Relaxed structures from a DFT study of interstitial Si in GaSb (F-43m)

They can include metastable forms and reference structures, such as a clean host or a free molecule. Learned potentials proposed many of the starting structures, and made any amorphous part.

A periodic cell (Ga27Sb27Si, charge -2), relaxed in r2SCAN+rVV10:
55
Lattice="9.157 0 -9.157 0 9.157 -9.157 9.157 9.157 0" pbc="T T T"
Sb 16.808 16.778 -16.966
Sb 13.707 13.725 -16.905
Sb 10.681 10.659 -16.774
Ga 12.284 15.235 -15.269
Ga 15.367 18.19 -15.263
Ga 12.283 9.215 -15.224
Ga 9.189 12.19 -15.207
Ga 15.242 12.324 -15.241
Sb 16.334 14.514 -14.256
Sb 7.64 10.651 -13.714
Sb 13.811 10.733 -13.688
Sb 10.733 13.745 -13.708
Sb 13.876 16.666 -13.689
Sb 10.838 7.695 -13.613
Ga 3.213 9.027 -12.2
Ga 9.206 9.181 -12.159
Ga 6.089 12.187 -12.184
Ga 12.252 12.216 -12.161
Ga 18.041 12.169 -12.215
Ga 9.186 15.262 -12.179
Ga 15.111 8.992 -12.134
Ga 6.234 6.089 -11.964
Sb 13.418 7.33 -10.999
Sb 16.64 10.598 -10.7
Sb 7.634 13.741 -10.675
Sb 10.759 16.782 -10.669
Sb 10.47 4.455 -10.62
Sb 4.623 10.652 -10.616
Sb 10.739 10.691 -10.62
Sb 13.815 13.703 -10.595
Sb 7.696 7.732 -10.535
Ga 15.142 6.178 -9.315
Ga 12.312 9.001 -9.277
Ga 6.147 2.986 -9.059
Ga 3.198 6.15 -9.149
Ga 9.241 12.294 -9.133
Ga 9.188 6.124 -9.047
Ga 6.26 9.322 -8.966
Sb 13.816 10.495 -7.679
Sb 4.671 7.697 -7.582
Sb 10.757 7.651 -7.587
Sb 10.892 13.728 -7.641
Sb 7.639 4.584 -7.547
Sb 7.815 10.845 -7.432
Ga 0.263 6.392 -6.302
Ga 12.368 12.003 -6.142
Ga 6.103 6.105 -6.02
Ga 9.297 9.168 -5.989
Si 9.391 12.982 -5.228
Sb 4.539 4.514 -4.593
Sb 7.653 7.654 -4.53
Sb 10.865 10.611 -4.434
Ga 1.992 5.078 -3.93
Ga 9.181 9.198 -0.088
Ga 2.996 3.027 -0.04

A periodic cell (Ga27Sb27Si), relaxed in r2SCAN+rVV10:
55
Lattice="9.157 0 -9.157 0 9.157 -9.157 9.157 9.157 0" pbc="T T T"
Ga 18.144 18.151 -18.23
Ga 12.073 12.088 -18.081
Sb 16.446 16.509 -17.056
Sb 10.513 10.538 -16.709
Sb 13.642 13.646 -16.662
Ga 18.142 15.337 -15.367
Ga 15.28 18.159 -15.355
Ga 12.193 9.172 -15.199
Ga 9.164 12.198 -15.188
Ga 15.266 12.199 -15.164
Ga 12.21 15.26 -15.148
Sb 10.538 7.668 -13.807
Sb 7.643 10.547 -13.829
Sb 13.728 10.665 -13.66
Sb 10.691 13.716 -13.654
Sb 16.787 13.771 -13.683
Sb 13.752 16.794 -13.667
Ga 6.274 12.099 -12.268
Ga 12.129 6.35 -12.23
Ga 9.148 9.174 -12.154
Ga 9.134 3.084 -12.139
Ga 6.103 6.1 -12.137
Ga 3.05 9.132 -12.142
Ga 15.295 9.184 -12.138
Ga 12.222 12.194 -12.127
Ga 9.2 15.263 -12.138
Sb 7.686 13.661 -10.694
Sb 10.613 4.631 -10.587
Sb 7.638 7.635 -10.615
Sb 13.741 7.693 -10.613
Sb 4.609 10.592 -10.587
Sb 10.69 10.666 -10.619
Sb 16.798 10.705 -10.601
Sb 13.741 13.737 -10.613
Sb 10.684 16.792 -10.595
Ga 6.104 3.06 -9.085
Ga 3.061 6.099 -9.09
Ga 12.217 9.182 -9.057
Ga 9.184 12.198 -9.082
Ga 9.125 6.2 -8.982
Ga 6.198 9.128 -9
Sb 7.64 4.59 -7.556
Sb 4.578 7.64 -7.556
Sb 10.667 13.773 -7.564
Sb 10.715 7.674 -7.499
Sb 7.682 10.707 -7.509
Sb 13.748 10.704 -7.546
Ga 3.058 3.091 -6.059
Ga 6.216 6.203 -6.073
Ga 9.24 9.225 -5.958
Sb 4.614 4.634 -4.581
Sb 7.697 7.677 -4.481
Sb 10.747 10.764 -4.452
Si 3.835 3.83 -2.2
Ga 5.288 5.249 -0.739

A periodic cell (Ga27Sb27Si, charge -2), relaxed in r2SCAN+rVV10:
55
Lattice="9.157 0 -9.157 0 9.157 -9.157 9.157 9.157 0" pbc="T T T"
Sb 10.759 10.727 -16.722
Sb 13.763 13.799 -16.735
Sb 16.877 16.795 -16.734
Ga 9.354 6.253 -15.133
Ga 15.353 12.453 -15.145
Sb 10.693 13.711 -13.809
Sb 7.7 10.733 -13.748
Sb 13.801 16.829 -13.731
Sb 10.858 7.817 -13.606
Sb 16.946 13.879 -13.636
Ga 3.119 9.177 -12.178
Ga 6.173 12.231 -12.194
Ga 12.264 12.412 -12.241
Ga 6.199 6.221 -12.145
Ga 9.236 9.305 -12.105
Ga 9.299 15.138 -12.146
Si 12.963 10.199 -12.048
Sb 16.919 10.64 -10.716
Sb 10.753 16.778 -10.663
Sb 10.745 4.625 -10.641
Sb 13.789 7.627 -10.611
Sb 7.737 7.711 -10.618
Sb 4.652 10.703 -10.64
Sb 7.713 13.695 -10.6
Sb 13.85 13.84 -10.649
Sb 10.699 10.809 -10.508
Ga 14.363 11.261 -10.255
Ga 9.056 5.973 -9.077
Ga 3.087 6.063 -9.139
Ga 6.137 9.137 -9.089
Ga 0.097 9.155 -9.1
Ga 3.113 12.228 -9.12
Ga 6.176 15.252 -9.121
Ga 12.11 9.066 -9.048
Ga 9.1 12.124 -8.957
Sb 7.363 4.282 -7.968
Sb 13.729 10.647 -7.7
Sb 4.612 7.545 -7.642
Sb 10.581 7.551 -7.594
Sb 10.693 13.768 -7.579
Sb 7.555 10.677 -7.45
Ga 9.068 3.176 -6.244
Ga 6.215 5.933 -6.247
Ga 6.156 0.053 -6.128
Ga 3.11 3.052 -6.135
Ga 12.211 6.163 -6.067
Ga 3.209 9.18 -6.131
Ga 9.144 9.095 -6.027
Sb 5.364 10.216 -5.004
Sb 4.639 4.57 -4.593
Sb 7.781 7.333 -4.617
Sb 10.744 10.671 -4.593
Ga 0.118 3.062 -3.036
Ga 3.153 6.11 -3.031
Ga 6.481 8.831 -2.971

A periodic cell (Ga27Sb27Si, charge -1, atomic moments summing to 0.5 μB), relaxed in r2SCAN+rVV10:
55
Lattice="9.157 0 -9.157 0 9.157 -9.157 9.157 9.157 0" pbc="T T T"
Sb 10.732 10.715 -16.775
Sb 13.818 13.736 -16.779
Sb 16.881 16.796 -16.753
Ga 6.168 9.163 -15.256
Ga 9.319 6.227 -15.157
Ga 12.271 15.222 -15.226
Sb 14.03 10.677 -13.901
Sb 7.702 10.714 -13.755
Sb 10.7 13.678 -13.791
Sb 16.937 13.801 -13.703
Sb 13.802 16.775 -13.732
Sb 10.832 7.768 -13.646
Ga 6.22 6.149 -12.199
Ga 3.127 9.14 -12.191
Ga 9.198 9.225 -12.155
Ga 6.173 12.209 -12.215
Ga 12.319 12.447 -12.171
Ga 9.27 15.201 -12.204
Si 12.912 10.145 -11.585
Sb 16.884 10.615 -10.758
Sb 10.748 4.607 -10.655
Sb 7.731 7.641 -10.659
Sb 13.82 7.624 -10.661
Sb 4.65 10.691 -10.675
Sb 7.702 13.727 -10.663
Sb 10.75 16.77 -10.674
Sb 13.905 13.864 -10.578
Sb 10.583 10.711 -10.481
Ga 14.437 11.334 -10.043
Ga 6.157 9.133 -9.159
Ga 9.065 5.947 -9.095
Ga 3.117 6.134 -9.104
Ga 0.074 9.155 -9.146
Ga 3.117 12.207 -9.148
Ga 6.2 15.255 -9.13
Ga 12.135 9.014 -9.006
Ga 9.136 12.295 -8.979
Sb 7.382 4.286 -7.939
Sb 10.625 7.459 -7.585
Sb 4.658 7.631 -7.595
Sb 7.697 10.645 -7.604
Sb 13.7 10.606 -7.606
Sb 10.761 13.793 -7.547
Ga 6.23 5.952 -6.254
Ga 9.086 3.144 -6.24
Ga 6.338 12.317 -6.169
Ga 3.123 3.052 -6.067
Ga 9.233 9.095 -6.077
Ga 3.169 9.219 -6.125
Sb 7.748 7.444 -4.682
Sb 4.665 4.603 -4.584
Sb 10.749 10.665 -4.568
Ga 6.348 9.004 -3.163
Ga 0.104 3.056 -3.032
Ga 3.138 6.107 -3.033

A periodic cell (Ga27Sb27Si, charge +1, atomic moments summing to 0.5 μB), relaxed in r2SCAN+rVV10:
55
Lattice="9.157 0 -9.157 0 9.157 -9.157 9.157 9.157 0" pbc="T T T"
Sb 10.732 10.685 -16.797
Sb 13.786 13.718 -16.802
Sb 16.856 16.782 -16.782
Ga 12.28 15.249 -15.277
Ga 6.171 9.123 -15.245
Sb 10.716 7.611 -13.759
Sb 13.779 10.666 -13.78
Sb 10.649 13.771 -13.829
Sb 7.683 10.684 -13.744
Sb 16.86 13.713 -13.739
Sb 13.786 16.764 -13.742
Ga 12.164 12.283 -12.313
Ga 6.17 6.085 -12.241
Ga 3.115 9.126 -12.21
Ga 9.193 9.119 -12.238
Ga 6.152 12.188 -12.214
Ga 9.202 15.25 -12.199
Si 13.566 10.37 -10.918
Sb 10.746 4.569 -10.682
Sb 7.67 7.614 -10.695
Sb 13.784 7.583 -10.703
Sb 16.896 10.635 -10.733
Sb 4.629 10.665 -10.695
Sb 10.705 10.663 -10.694
Sb 7.678 13.717 -10.694
Sb 13.746 13.748 -10.734
Sb 10.737 16.766 -10.696
Ga 15.195 12.062 -9.279
Ga 9.147 6.034 -9.188
Ga 3.081 6.087 -9.156
Ga 0.074 9.124 -9.154
Ga 6.145 9.135 -9.174
Ga 3.111 12.187 -9.169
Ga 9.187 12.215 -9.131
Ga 6.193 15.236 -9.132
Ga 12.173 9.059 -9.048
Sb 7.577 4.486 -7.745
Sb 7.667 10.667 -7.654
Sb 10.636 7.533 -7.598
Sb 4.623 7.613 -7.65
Sb 13.747 10.632 -7.58
Sb 10.739 13.715 -7.623
Ga 9.145 3.039 -6.176
Ga 6.135 6.037 -6.174
Ga 3.09 3.046 -6.073
Ga 0.048 6.074 -6.117
Ga 3.078 9.118 -6.128
Ga 9.213 9.173 -6.119
Ga 6.192 12.218 -6.133
Sb 7.732 7.536 -4.69
Sb 4.639 4.57 -4.579
Sb 10.751 10.655 -4.574
Ga 6.276 9.067 -3.162
Ga 0.097 3.044 -3.073
Ga 3.075 6.084 -3.09

A periodic cell (Ga64Sb64Si, charge +1, atomic moments summing to 0.4 μB), relaxed in r2SCAN+rVV10:
129
Lattice="-12.2093 0 12.2093 0 12.2093 12.2093 -12.2093 12.2093 0" pbc="T T T"
Ga -9.152 6.102 3.049
Ga -0.035 3.062 3.079
Ga -9.146 12.193 3.068
Sb -4.577 4.582 4.57
Sb -7.628 7.631 4.576
Sb -10.697 10.683 4.568
Sb -13.75 13.719 4.574
Ga -3.035 3.061 6.083
Ga -6.057 6.133 6.092
Ga -0.003 6.105 6.106
Ga -9.147 9.177 6.077
Ga -12.21 12.211 6.106
Ga -6.102 12.203 6.108
Ga -9.161 15.259 6.112
Sb -16.728 13.652 7.545
Sb -7.641 4.576 7.592
Sb -4.557 7.643 7.641
Sb -10.761 7.694 7.55
Sb -13.744 10.679 7.619
Sb -7.633 10.683 7.628
Sb -10.683 13.732 7.634
Sb -13.727 16.782 7.627
Ga -9.234 6.217 9.076
Ga -6.095 9.169 9.146
Ga -18.164 15.202 9.075
Ga -15.222 18.326 9.143
Ga -15.267 6.103 9.163
Ga -0.004 9.149 9.15
Ga -12.233 9.174 9.167
Ga -15.244 12.185 9.171
Ga -9.157 12.206 9.158
Ga -3.059 12.203 9.151
Ga -12.205 15.257 9.157
Ga -6.108 15.258 9.157
Ga -9.159 18.31 9.157
Si -7.917 4.16 10.403
Sb -10.727 4.583 10.672
Sb -13.739 7.632 10.687
Sb -7.651 7.655 10.664
Sb -16.791 10.681 10.684
Sb -10.687 10.684 10.681
Sb -4.579 10.683 10.685
Sb -19.871 13.677 10.664
Sb -13.726 13.727 10.68
Sb -7.633 13.735 10.682
Sb -16.723 16.772 10.67
Sb -10.683 16.786 10.683
Sb -13.729 19.847 10.689
Ga -6.178 6.017 12.142
Ga -3.082 9.127 12.208
Ga -15.263 9.158 12.221
Ga -9.17 9.169 12.218
Ga -12.208 12.203 12.214
Ga -6.108 12.207 12.206
Ga -0.045 12.166 12.188
Ga -15.225 15.243 12.226
Ga -9.158 15.258 12.207
Ga -3.06 15.264 12.21
Ga -12.207 18.31 12.207
Ga -6.106 18.311 12.21
Ga -9.152 21.357 12.21
Ga -12.227 6.138 12.26
Ga -18.271 12.209 12.253
Ga -21.466 15.216 12.367
Sb -13.748 4.583 13.739
Sb -16.791 7.63 13.735
Sb -19.84 10.684 13.734
Sb -13.734 10.686 13.739
Sb -7.629 10.683 13.734
Sb -10.683 13.735 13.733
Sb -4.582 13.736 13.732
Sb -13.728 16.795 13.744
Sb -7.632 16.788 13.734
Sb -16.838 19.798 13.685
Sb -10.681 19.838 13.735
Sb -13.764 22.865 13.73
Sb -10.675 7.646 13.758
Sb -22.99 13.657 13.8
Sb -16.768 13.753 13.76
Sb -19.862 16.776 13.807
Ga -6.108 9.126 15.232
Ga -15.293 18.315 15.231
Ga -15.261 6.111 15.265
Ga -18.305 9.158 15.264
Ga -12.214 9.164 15.273
Ga -15.253 12.201 15.273
Ga -9.163 12.202 15.256
Ga -3.067 12.196 15.25
Ga -18.305 15.243 15.3
Ga -12.209 15.251 15.262
Ga -6.104 15.263 15.255
Ga -21.386 18.332 15.31
Ga -12.217 21.355 15.251
Sb -13.734 7.632 16.79
Sb -16.786 10.685 16.791
Sb -10.684 10.687 16.79
Sb -19.847 13.727 16.802
Sb -13.735 13.737 16.791
Sb -7.631 13.732 16.776
Sb -22.902 16.782 16.8
Sb -16.784 16.796 16.793
Sb -10.684 16.79 16.782
Sb -13.764 19.835 16.76
Sb -19.836 19.852 16.8
Sb -16.797 22.863 16.761
Ga -15.252 9.162 18.311
Ga -9.169 9.154 18.315
Ga -12.217 12.2 18.309
Ga -6.127 12.164 18.273
Ga -9.177 15.233 18.293
Ga -15.265 15.254 18.314
Ga -18.319 18.311 18.318
Ga -12.247 18.299 18.276
Ga -15.273 21.355 18.307
Sb -13.734 10.685 19.841
Sb -16.791 13.736 19.84
Sb -10.697 13.731 19.828
Sb -19.842 16.787 19.841
Sb -13.743 16.791 19.84
Sb -22.894 19.837 19.841
Sb -16.789 19.839 19.843
Sb -19.842 22.88 19.839
Ga -9.206 12.169 21.325
Ga -12.232 15.233 21.347
Ga -18.317 21.358 21.372
Sb -13.75 13.733 22.892
Sb -16.792 16.788 22.891
Sb -19.841 19.838 22.893
Sb -22.898 22.875 22.896

A periodic cell (Ga64Sb64Si, charge +2), relaxed in r2SCAN+rVV10:
129
Lattice="-12.2093 0 12.2093 0 12.2093 12.2093 -12.2093 12.2093 0" pbc="T T T"
Ga -0.01 0.009 0.009
Ga -3.037 3.036 0.012
Ga -6.072 6.07 0.021
Ga -9.186 9.184 0.021
Ga -3.038 0.01 3.037
Ga -0.013 3.036 3.035
Ga -6.095 3.051 3.053
Ga -9.153 6.105 3.062
Ga -3.053 6.094 3.052
Ga -12.207 9.164 3.054
Ga -6.107 9.152 3.062
Ga -9.165 12.205 3.053
Sb -4.579 4.579 4.579
Sb -7.63 7.628 4.582
Sb -10.68 10.679 4.581
Sb -13.734 13.733 4.579
Ga -6.075 0.018 6.074
Ga -9.153 3.059 6.107
Ga -3.054 3.051 6.094
Ga -12.2 6.105 6.107
Ga -6.105 6.103 6.104
Ga -0.021 6.07 6.072
Ga -15.238 9.183 6.072
Ga -9.155 9.153 6.105
Ga -3.062 9.152 6.106
Ga -12.208 12.206 6.097
Ga -6.107 12.198 6.106
Ga -9.188 15.237 6.069
Sb -7.63 4.581 7.629
Sb -10.678 7.628 7.629
Sb -4.583 7.628 7.629
Sb -13.727 10.68 7.634
Sb -7.63 10.676 7.629
Sb -16.787 13.74 7.633
Sb -10.681 13.726 7.634
Sb -13.743 16.785 7.633
Ga -15.244 12.223 9.139
Ga -12.227 15.24 9.139
Ga -9.181 0.018 9.181
Ga -12.206 3.051 9.165
Ga -6.107 3.06 9.152
Ga -15.237 6.072 9.184
Ga -9.156 6.103 9.155
Ga -3.063 6.105 9.152
Ga -18.24 9.227 9.221
Ga -12.199 9.151 9.153
Ga -6.106 9.153 9.155
Ga -0.022 9.183 9.185
Ga -9.154 12.197 9.153
Ga -3.053 12.205 9.164
Ga -6.071 15.237 9.186
Ga -9.229 18.24 9.228
Sb -10.681 4.58 10.679
Sb -13.726 7.633 10.681
Sb -7.63 7.628 10.677
Sb -16.729 10.734 10.737
Sb -10.684 10.681 10.682
Sb -4.582 10.679 10.679
Sb -19.835 13.74 10.682
Sb -13.736 13.731 10.687
Sb -7.635 13.726 10.68
Sb -10.738 16.726 10.738
Sb -16.788 16.785 10.681
Sb -13.743 19.832 10.682
Ga -9.167 3.051 12.205
Ga -12.207 6.095 12.207
Ga -6.107 6.105 12.198
Ga -15.241 9.138 12.225
Ga -9.154 9.152 12.198
Ga -3.054 9.164 12.206
Ga -18.328 12.223 12.222
Ga -12.206 12.205 12.206
Ga -6.098 12.206 12.207
Ga -9.139 15.24 12.227
Ga -15.265 15.262 12.204
Ga -12.226 18.326 12.225
Sb -13.734 4.58 13.733
Sb -16.787 7.633 13.741
Sb -10.682 7.632 13.726
Sb -19.833 10.681 13.741
Sb -13.734 10.686 13.733
Sb -7.634 10.679 13.726
Sb -22.888 13.732 13.733
Sb -16.78 13.73 13.732
Sb -10.688 13.732 13.735
Sb -4.58 13.733 13.733
Sb -19.835 16.783 13.724
Sb -13.734 16.777 13.733
Sb -7.634 16.785 13.742
Sb -16.785 19.831 13.726
Sb -10.683 19.832 13.742
Sb -13.733 22.887 13.732
Ga -9.183 6.072 15.235
Ga -12.226 9.138 15.241
Ga -6.073 9.182 15.237
Ga -9.139 12.223 15.243
Ga -18.327 15.241 15.239
Ga -15.244 18.323 15.243
Ga -15.264 12.203 15.263
Ga -12.205 15.262 15.264
Sb -10.737 10.734 16.728
Sb -16.736 16.731 16.733
Sb -19.842 19.838 16.75
Sb -13.741 7.633 16.787
Sb -16.787 10.682 16.786
Sb -19.832 13.726 16.784
Sb -13.733 13.73 16.779
Sb -7.634 13.74 16.787
Sb -22.905 16.772 16.768
Sb -10.682 16.785 16.787
Sb -13.728 19.83 16.785
Sb -16.773 22.903 16.771
Ga -9.221 9.226 18.238
Ga -18.247 18.252 18.244
Ga -12.223 12.223 18.326
Ga -15.242 15.242 18.324
Sb -13.741 10.681 19.832
Sb -16.785 13.726 19.831
Sb -10.682 13.74 19.834
Sb -19.838 16.749 19.837
Sb -13.727 16.784 19.834
Sb -22.926 19.84 19.833
Sb -16.75 19.838 19.84
Sb -19.838 22.921 19.837
Si -19.853 19.812 19.858
Sb -13.734 13.732 22.888
Sb -16.77 16.771 22.904
Sb -19.835 19.84 22.925
Sb -22.902 22.903 22.901

A periodic cell (Ga64Sb64Si), relaxed in r2SCAN+rVV10:
129
Lattice="-12.2093 0 12.2093 0 12.2093 12.2093 -12.2093 12.2093 0" pbc="T T T"
Ga -0.019 3.033 3.034
Ga -3.158 6.012 3.002
Ga -6.137 9.148 3.033
Ga -9.178 12.202 3.031
Sb -4.66 4.503 4.546
Sb -7.655 7.614 4.553
Sb -10.707 10.674 4.551
Sb -13.761 13.722 4.554
Ga -3.087 3.035 6.076
Ga -6.133 6.075 6.074
Ga -9.177 9.149 6.072
Ga -3.089 9.144 6.103
Ga -12.229 12.204 6.077
Ga -9.169 15.255 6.094
Ga -12.228 18.285 6.102
Sb -7.661 4.506 7.549
Sb -16.869 13.718 7.548
Sb -10.709 7.622 7.591
Sb -4.605 7.605 7.602
Sb -13.763 10.672 7.589
Sb -7.641 10.67 7.599
Sb -10.705 13.731 7.605
Sb -13.764 16.768 7.601
Ga -6.133 3.035 9.12
Ga -9.206 6.015 9.052
Ga -3.074 6.087 9.135
Ga -12.243 9.141 9.108
Ga -6.106 9.144 9.115
Ga -0.02 9.14 9.143
Ga -15.364 12.175 9.057
Ga -3.075 12.183 9.137
Ga -9.102 12.265 9.11
Ga -12.228 15.271 9.119
Ga -9.189 18.296 9.138
Ga -15.256 6.12 9.164
Sb -7.592 7.486 10.528
Sb -13.894 13.793 10.53
Sb -10.694 10.695 10.585
Sb -10.705 4.545 10.656
Sb -13.729 7.647 10.69
Sb -16.831 10.671 10.656
Sb -4.601 10.664 10.667
Sb -19.862 13.722 10.658
Sb -7.613 13.758 10.68
Sb -16.817 16.768 10.654
Sb -10.706 16.771 10.67
Sb -13.759 19.822 10.66
Ga -8.969 9.047 12.073
Ga -12.335 12.424 12.082
Ga -9.174 3.033 12.19
Ga -12.245 6.057 12.173
Ga -15.314 9.14 12.175
Ga -3.068 9.142 12.189
Ga -18.341 12.204 12.192
Ga -6.089 12.224 12.197
Ga -0.023 12.193 12.186
Ga -3.081 15.234 12.192
Ga -15.302 15.274 12.195
Ga -9.145 15.284 12.197
Ga -18.316 18.286 12.191
Ga -12.229 18.305 12.19
Ga -6.138 18.303 12.185
Ga -9.181 21.351 12.187
Si -11.411 9.953 13.02
Sb -13.761 4.545 13.712
Sb -10.689 7.53 13.724
Sb -16.828 7.62 13.71
Sb -7.579 10.619 13.67
Sb -19.866 10.674 13.712
Sb -13.839 10.696 13.722
Sb -22.914 13.722 13.712
Sb -16.813 13.732 13.715
Sb -4.611 13.75 13.747
Sb -10.751 13.794 13.672
Sb -19.851 16.769 13.712
Sb -13.75 16.775 13.715
Sb -7.621 16.774 13.739
Sb -16.809 19.83 13.713
Sb -10.704 19.829 13.715
Sb -13.756 22.881 13.715
Ga -9.954 11.417 14.473
Ga -3.083 12.192 15.237
Ga -15.283 18.3 15.232
Ga -9.185 18.291 15.234
Ga -12.233 21.352 15.237
Ga -15.311 12.267 15.32
Ga -6.243 15.141 15.33
Ga -18.326 15.257 15.251
Ga -12.225 15.285 15.277
Ga -21.316 18.273 15.314
Ga -18.298 21.357 15.273
Ga -12.343 9.046 15.45
Sb -7.896 13.478 16.523
Sb -13.889 7.484 16.824
Sb -10.753 10.617 16.847
Sb -16.818 10.668 16.779
Sb -19.86 13.729 16.768
Sb -13.738 13.756 16.808
Sb -22.915 16.767 16.776
Sb -16.803 16.785 16.776
Sb -10.68 16.774 16.797
Sb -19.829 19.845 16.801
Sb -13.765 19.829 16.759
Sb -16.82 22.913 16.794
Ga -6.239 12.292 18.181
Ga -9.088 15.142 18.177
Ga -18.327 12.214 18.3
Ga -12.223 12.225 18.337
Ga -15.278 15.278 18.318
Ga -18.312 18.31 18.318
Ga -12.234 18.304 18.282
Ga -21.356 21.356 18.335
Ga -15.293 21.359 18.279
Sb -13.753 10.663 19.822
Sb -16.798 13.733 19.83
Sb -10.668 13.75 19.81
Sb -19.853 16.784 19.826
Sb -13.745 16.795 19.84
Sb -22.915 19.827 19.821
Sb -16.79 19.837 19.838
Sb -19.833 22.912 19.809
Ga -9.18 12.192 21.338
Ga -12.226 15.234 21.337
Ga -18.35 21.357 21.336
Ga -18.31 15.277 21.351
Sb -13.76 13.715 22.868
Sb -16.788 16.795 22.883
Sb -19.871 19.827 22.864
Sb -22.912 22.881 22.872

A periodic cell (Ga64Sb64Si, charge -2), relaxed in r2SCAN+rVV10:
129
Lattice="-12.2093 0 12.2093 0 12.2093 12.2093 -12.2093 12.2093 0" pbc="T T T"
Ga -3.042 3.05 0.017
Sb -11.701 13.234 2.557
Ga -12.203 9.211 3.042
Ga -6.101 3.057 3.058
Ga -3.082 6.136 3.072
Ga -6.085 9.085 3.063
Ga -15.196 12.225 3.053
Ga -0.195 3.338 3.229
Sb -10.601 10.71 4.533
Sb -4.603 4.601 4.601
Sb -7.644 7.616 4.603
Sb -13.897 13.836 4.727
Ga -12.218 12.224 6.021
Ga -9.17 3.05 6.126
Ga -6.137 6.104 6.13
Ga -0.021 6.136 6.129
Ga -9.217 9.127 6.101
Ga -3.074 9.181 6.127
Ga -6.154 12.211 6.073
Ga -9.186 15.255 6.073
Ga -3.188 3.097 6.239
Sb -4.595 7.634 7.643
Sb -13.718 10.695 7.596
Sb -7.658 10.663 7.609
Sb -10.708 13.731 7.603
Sb -7.638 4.565 7.661
Sb -10.691 7.601 7.651
Sb -16.843 13.702 7.684
Sb -13.758 16.811 7.653
Ga -12.22 9.166 9.135
Ga -15.249 12.188 9.149
Ga -9.164 12.218 9.131
Ga -12.213 15.265 9.146
Ga -12.217 21.294 9.141
Ga -12.207 3.077 9.17
Ga -9.168 6.101 9.181
Ga -3.078 6.107 9.183
Ga -6.109 9.187 9.16
Ga -21.36 12.188 9.207
Ga -3.025 12.21 9.205
Ga -18.348 15.213 9.188
Sb -10.704 4.614 10.711
Sb -7.633 7.646 10.682
Sb -13.758 7.665 10.668
Sb -16.799 10.692 10.68
Sb -10.693 10.693 10.669
Sb -4.561 10.663 10.71
Sb -13.745 13.741 10.678
Sb -7.631 13.731 10.678
Sb -19.885 13.775 10.728
Sb -16.817 16.776 10.684
Sb -10.688 16.789 10.679
Sb -13.763 19.824 10.695
Ga -6.128 6.102 12.215
Ga -12.229 6.167 12.196
Ga -15.288 9.168 12.21
Ga -9.164 9.176 12.206
Ga -18.362 12.187 12.2
Ga -12.219 12.215 12.207
Ga -6.091 12.215 12.211
Ga -24.224 12.313 12.179
Ga -15.282 15.26 12.215
Ga -9.157 15.262 12.205
Ga -12.211 18.317 12.213
Ga -6.103 18.301 12.196
Ga -9.151 21.347 12.202
Ga -9.273 3.118 12.326
Ga -15.261 21.338 12.268
Si -21.982 13.117 12.818
Sb -13.79 4.681 13.714
Sb -16.789 7.611 13.732
Sb -10.694 7.664 13.744
Sb -13.756 10.695 13.737
Sb -7.627 10.687 13.739
Sb -16.82 13.727 13.724
Sb -10.686 13.736 13.738
Sb -13.743 16.787 13.735
Sb -7.632 16.787 13.737
Sb -16.81 19.811 13.741
Sb -10.69 19.84 13.742
Sb -13.697 22.923 13.655
Sb -19.781 10.581 13.751
Sb -4.566 13.734 13.752
Sb -19.867 16.826 13.753
Ga -21.326 12.307 15.057
Ga -9.146 6.166 15.278
Ga -12.226 9.181 15.277
Ga -15.291 12.219 15.267
Ga -9.157 12.212 15.271
Ga -18.324 15.286 15.251
Ga -12.219 15.262 15.268
Ga -15.254 18.323 15.276
Ga -9.164 18.316 15.263
Ga -18.302 21.371 15.268
Sb -19.875 13.754 16.73
Sb -13.756 7.654 16.806
Sb -16.811 10.671 16.784
Sb -10.691 10.696 16.808
Sb -13.745 13.732 16.797
Sb -7.63 13.741 16.798
Sb -16.785 16.789 16.786
Sb -10.688 16.785 16.793
Sb -22.885 16.889 16.827
Sb -19.832 19.874 16.81
Sb -13.72 19.87 16.768
Sb -16.764 22.903 16.764
Ga -12.218 12.219 18.347
Ga -15.279 15.254 18.327
Ga -18.315 18.312 18.315
Ga -12.226 18.324 18.305
Ga -21.375 21.377 18.338
Ga -15.262 21.369 18.308
Ga -18.311 24.396 18.302
Sb -16.792 13.698 19.842
Sb -19.847 16.766 19.817
Sb -13.738 16.79 19.835
Sb -22.893 19.819 19.839
Sb -16.787 19.841 19.834
Sb -13.733 10.669 19.867
Sb -10.678 13.728 19.876
Sb -19.843 22.9 19.85
Ga -18.312 15.252 21.351
Ga -21.352 18.298 21.358
Ga -15.267 18.314 21.363
Ga -18.314 21.362 21.363
Sb -22.914 22.796 22.84
Sb -13.688 13.756 22.93
Sb -16.781 16.771 22.887
Sb -19.838 19.829 22.886
